Relaxed structures: Mg2CdZnO4

In Mg2CdZnO4, every O atom was replaced by S or Se. Each began in the structure of Mg2CdZnO4, and the atoms and the lattice relaxed within its symmetry.

Mg2CdZnO4 (R-3m), relaxed in RPBE (SIESTA):
{"group": "R-3m", "cell": {"a": 3.153, "c": 31.09}, "sites": [["Cd", "3b", 0, 0, 0.5], ["Mg", "6c", 0, 0, 0.2538], ["O", "6c", 0, 0, 0.1174], ["O", "6c", 0, 0, 0.374], ["Zn", "3a", 0, 0, 0]]}

Mg2CdZnSe4 (R-3m), unstable to distortion according to a learned potential, relaxed in RPBE (SIESTA):
{"group": "R-3m", "cell": {"a": 3.98, "c": 38.995}, "sites": [["Cd", "3b", 0, 0, 0.5], ["Mg", "6c", 0, 0, 0.252], ["Se", "6c", 0, 0, 0.1221], ["Se", "6c", 0, 0, 0.3728], ["Zn", "3a", 0, 0, 0]]}
